LiBiO2 (R-3m)

LiBiO2 was built from LiSbO2 (R-3m; itself made from NiO by substitution) by replacing Sb by Bi.

The geometry is from PBE (VASP, 520 eV cutoff) under symmetry constraints. Single-point runs followed with the hybrid HSE06@PBE (GPAW) and PBEsol (GPAW). Values from the machine-learned potential MACE-MPA-0 follow a separate relaxation.

Computing times, on virtual CPUs of a shared server
Method | k-points | One run
PBE (VASP) | 10×10×10 | not given
PBEsol (GPAW) | 10×10×10 | 3 min on 2 CPUs
MS2 (VASP) | 10×10×10 | not given
HSE06@PBE (GPAW) | 6×6×6 | 10 min on 2 CPUs
MACE-MPA-0 | n/a | under 1 s on 1 CPU
One run is the wall time to compute the 4-atom cell from scratch, at fixed geometry with those k-points, plus any analysis of its bands, orbitals and charges, which differs between methods.

A machine-learned potential finds that this structure, once disturbed, distorts and gains at least 118 meV per atom. The HSE06@PBE k-mesh misses a band edge, which was reached by a step of 0.11 eV along the PBE bands. Spin-orbit coupling is left out of the properties listed below, though the crystal holds Bi. In PBE, the valence edge lies off the points of symmetry and was only roughly located, which at times puts the hole mass 10% or more off.

Trigonal, R-3m (No. 166, hexagonal axes), with a = 3.470 Å, c = 15.883 Å
Li 3a (0, 0, 0)
O 6c (0, 0, 0.2528)
Bi 3b (0, 0, 1/2)

Li has 6 O at 2.38 Å; Bi has 6 O at 2.43 Å.

Property | Method and value
Band gap (eV) | PBE gives 1.18, HSE06@PBE gives 2.15, PBEsol gives 1.06
Formation energy (eV/atom) | PBE gives −1.321, MACE-MPA-0 gives −1.467
Volume per atom (Å³) | PBE gives 13.80, MACE-MPA-0 gives 13.96
Harmonic-mean electron mass (m_e) | PBE gives 0.380
Harmonic-mean hole mass (m_e) | PBE gives 1.24
Highest TO phonon at Γ (cm⁻¹) | PBE gives 406, MACE-MPA-0 gives 386

In PBE the gap is indirect; the valence edge is mainly O p; the conduction edge is mainly Bi p.

At 0 K, PBE finds it unstable against strain.